Relaxed structures: Hf2CN

In Hf2CN, one N atom in 7 was replaced by O or S. All runs used one cell of 28 atoms, in which the atoms and the lattice relaxed.

O substituting for N in Hf2CN (R-3m), 1 in 7, relaxed in r2SCAN (VASP):
{"group": "R-3", "cell": {"a": 8.55, "c": 15.908}, "sites": [["C", "3b", 0, 0, 0.5], ["C", "18f", 0.0475, 0.81, 0.1663], ["Hf", "6c", 0, 0, 0.2489], ["Hf", "18f", 0.0467, 0.8092, 0.418], ["Hf", "18f", 0.0472, 0.8042, 0.9129], ["N", "18f", 0.0487, 0.8085, 0.6668], ["O", "3a", 0, 0, 0]]}

O substituting for N in Hf2CN (R-3m), 1 in 7, relaxed in PBE (VASP):
{"group": "R-3", "cell": {"a": 8.588, "c": 15.971}, "sites": [["C", "3b", 0, 0, 0.5], ["C", "18f", 0.0475, 0.81, 0.1663], ["Hf", "6c", 0, 0, 0.2489], ["Hf", "18f", 0.0466, 0.8092, 0.4179], ["Hf", "18f", 0.0473, 0.8042, 0.913], ["N", "18f", 0.0486, 0.8085, 0.6668], ["O", "3a", 0, 0, 0]]}

S substituting for N in Hf2CN (R-3m), 1 in 7, relaxed in r2SCAN (VASP):
{"group": "R-3", "cell": {"a": 8.636, "c": 16.088}, "sites": [["C", "3b", 0, 0, 0.5], ["C", "18f", 0.0518, 0.8133, 0.1659], ["Hf", "6c", 0, 0, 0.2487], ["Hf", "18f", 0.0451, 0.8088, 0.4179], ["Hf", "18f", 0.0488, 0.7964, 0.9104], ["N", "18f", 0.0451, 0.8095, 0.6665], ["S", "3a", 0, 0, 0]]}

S substituting for N in Hf2CN (R-3m), 1 in 7, relaxed in PBE (VASP):
{"group": "R-3", "cell": {"a": 8.672, "c": 16.148}, "sites": [["C", "3a", 0, 0, 0], ["C", "18f", 0.0517, 0.2384, 0.6658], ["Hf", "6c", 0, 0, 0.2513], ["Hf", "18f", 0.045, 0.2362, 0.9179], ["Hf", "18f", 0.049, 0.2525, 0.4106], ["N", "18f", 0.0452, 0.2358, 0.1665], ["S", "3b", 0, 0, 0.5]]}
